Relaxed structures: Mo3Cr

Biaxial strain was applied to Mo3Cr in the (001) plane. Positive strain is tensile. Indices refer to the conventional cell of the ordered crystal (Immm). On the cubic axes of the simpler crystal in which Mo and Cr aren't told apart, (001) is of the type {110}. The atoms and the rest of the lattice relaxed, so that the only stress is the imposed one.

Mo3Cr (Immm), -1% biaxial strain in the (001) plane, relaxed in r2SCAN:
{"group": "Immm", "cell": {"a": 3.056, "b": 4.321, "c": 8.781}, "sites": [["Cr", "2c", 0, 0, 0.5], ["Mo", "2a", 0, 0, 0], ["Mo", "4j", 0, 0.5, 0.2476]]}

Mo3Cr (Immm), -1% biaxial strain in the (001) plane, relaxed in PBEsol:
{"group": "Immm", "cell": {"a": 3.035, "b": 4.297, "c": 8.722}, "sites": [["Cr", "2c", 0, 0, 0.5], ["Mo", "2a", 0, 0, 0], ["Mo", "4j", 0, 0.5, 0.2477]]}

Mo3Cr (Immm), +1% biaxial strain in the (001) plane, relaxed in r2SCAN:
{"group": "Immm", "cell": {"a": 3.117, "b": 4.408, "c": 8.619}, "sites": [["Cr", "2c", 0, 0, 0.5], ["Mo", "2a", 0, 0, 0], ["Mo", "4j", 0, 0.5, 0.2473]]}

Mo3Cr (Immm), +1% biaxial strain in the (001) plane, relaxed in PBEsol:
{"group": "Immm", "cell": {"a": 3.096, "b": 4.384, "c": 8.557}, "sites": [["Cr", "2c", 0, 0, 0.5], ["Mo", "2a", 0, 0, 0], ["Mo", "4j", 0, 0.5, 0.2474]]}

Mo3Cr (Immm), +2% biaxial strain in the (001) plane, relaxed in r2SCAN:
{"group": "Immm", "cell": {"a": 3.148, "b": 4.452, "c": 8.539}, "sites": [["Cr", "2c", 0, 0, 0.5], ["Mo", "2a", 0, 0, 0], ["Mo", "4j", 0, 0.5, 0.247]]}

Mo3Cr (Immm), +2% biaxial strain in the (001) plane, relaxed in PBEsol:
{"group": "Immm", "cell": {"a": 3.127, "b": 4.427, "c": 8.478}, "sites": [["Cr", "2c", 0, 0, 0.5], ["Mo", "2a", 0, 0, 0], ["Mo", "4j", 0, 0.5, 0.2471]]}

Mo3Cr (Immm), +2% biaxial strain in the (001) plane, relaxed in HSE06:
{"group": "Immm", "cell": {"a": 3.136, "b": 4.434, "c": 8.507}, "sites": [["Cr", "2c", 0, 0, 0.5], ["Mo", "2a", 0, 0, 0], ["Mo", "4j", 0, 0.5, 0.2464]]}

Mo3Cr (Immm), +2% biaxial strain in the (001) plane, other dimensions held, relaxed in r2SCAN:
{"group": "Immm", "cell": {"a": 3.148, "b": 4.452, "c": 8.704}, "sites": [["Cr", "2c", 0, 0, 0.5], ["Mo", "2a", 0, 0, 0], ["Mo", "4j", 0, 0.5, 0.2476]]}

Mo3Cr (Immm), +2% biaxial strain in the (001) plane, other dimensions held, relaxed in PBEsol:
{"group": "Immm", "cell": {"a": 3.127, "b": 4.427, "c": 8.639}, "sites": [["Cr", "2c", 0, 0, 0.5], ["Mo", "2a", 0, 0, 0], ["Mo", "4j", 0, 0.5, 0.2477]]}
